Relaxed structures: ZrPd2NiSi4

In ZrPd2NiSi4, every Ni atom was replaced by Co, Ru or Pt. Each began in the structure of ZrPd2NiSi4, and the atoms and the lattice relaxed within its symmetry.

ZrPd2CoSi4 (Pm), relaxed in PBEsol (VASP):
{"group": "Pm", "cell": {"a": 5.645, "b": 3.699, "c": 5.65, "beta": 101.5}, "sites": [["Co", "1b", 0.9551, 0.5, 0.8344], ["Pd", "1a", 0.0577, 0, 0.2229], ["Pd", "1a", 0.5745, 0, 0.2669], ["Si", "1a", 0.1051, 0, 0.7023], ["Si", "1a", 0.7085, 0, 0.8723], ["Si", "1b", 0.3282, 0.5, 0.0769], ["Si", "1b", 0.8634, 0.5, 0.4199], ["Zr", "1b", 0.4075, 0.5, 0.6043]]}

ZrPd2RuSi4 (Pm), relaxed in PBEsol (VASP):
{"group": "Pm", "cell": {"a": 5.663, "b": 3.829, "c": 5.664, "beta": 101.23}, "sites": [["Pd", "1a", 0.2324, 0, 0.0594], ["Pd", "1a", 0.2725, 0, 0.5784], ["Ru", "1b", 0.8426, 0.5, 0.9552], ["Si", "1a", 0.685, 0, 0.1046], ["Si", "1a", 0.8715, 0, 0.6895], ["Si", "1b", 0.0881, 0.5, 0.3418], ["Si", "1b", 0.4047, 0.5, 0.864], ["Zr", "1b", 0.6032, 0.5, 0.4071]]}

ZrPd2PtSi4 (Pm), relaxed in r2SCAN (VASP):
{"group": "Pm", "cell": {"a": 5.731, "b": 3.745, "c": 5.976, "beta": 100.65}, "sites": [["Pd", "1a", 0.0513, 0, 0.2283], ["Pd", "1a", 0.5677, 0, 0.2763], ["Pt", "1b", 0.9628, 0.5, 0.8389], ["Si", "1a", 0.1054, 0, 0.6508], ["Si", "1a", 0.6826, 0, 0.9004], ["Si", "1b", 0.3523, 0.5, 0.082], ["Si", "1b", 0.857, 0.5, 0.4121], ["Zr", "1b", 0.421, 0.5, 0.6111]]}

ZrPd2PtSi4 (Pm), relaxed in PBEsol (VASP):
{"group": "Pm", "cell": {"a": 5.649, "b": 3.787, "c": 5.844, "beta": 101.16}, "sites": [["Pd", "1a", 0.0571, 0, 0.2265], ["Pd", "1a", 0.574, 0, 0.285], ["Pt", "1b", 0.9565, 0.5, 0.8415], ["Si", "1a", 0.1061, 0, 0.6613], ["Si", "1a", 0.6738, 0, 0.8963], ["Si", "1b", 0.3594, 0.5, 0.0814], ["Si", "1b", 0.8594, 0.5, 0.4034], ["Zr", "1b", 0.4136, 0.5, 0.6046]]}

ZrPd2PtSi4 (Pm), held on the lattice of ZrPd2NiSi4, relaxed in r2SCAN (VASP):
{"group": "Pm", "cell": {"a": 5.647, "b": 3.707, "c": 5.802, "beta": 101.59}, "sites": [["Pd", "1a", 0.0571, 0, 0.2244], ["Pd", "1a", 0.5762, 0, 0.2874], ["Pt", "1b", 0.9564, 0.5, 0.8432], ["Si", "1a", 0.103, 0, 0.6568], ["Si", "1a", 0.6698, 0, 0.8982], ["Si", "1b", 0.3617, 0.5, 0.0773], ["Si", "1b", 0.8639, 0.5, 0.408], ["Zr", "1b", 0.412, 0.5, 0.6047]]}

ZrPd2PtSi4 (Pm), held on the lattice of ZrPd2NiSi4, relaxed in PBEsol (VASP):
{"group": "Pm", "cell": {"a": 5.549, "b": 3.727, "c": 5.719, "beta": 101.75}, "sites": [["Pd", "1a", 0.0624, 0, 0.2225], ["Pd", "1a", 0.5804, 0, 0.2945], ["Pt", "1b", 0.9511, 0.5, 0.8444], ["Si", "1a", 0.1036, 0, 0.6641], ["Si", "1a", 0.6625, 0, 0.8956], ["Si", "1b", 0.3657, 0.5, 0.0773], ["Si", "1b", 0.8662, 0.5, 0.4007], ["Zr", "1b", 0.4081, 0.5, 0.6008]]}
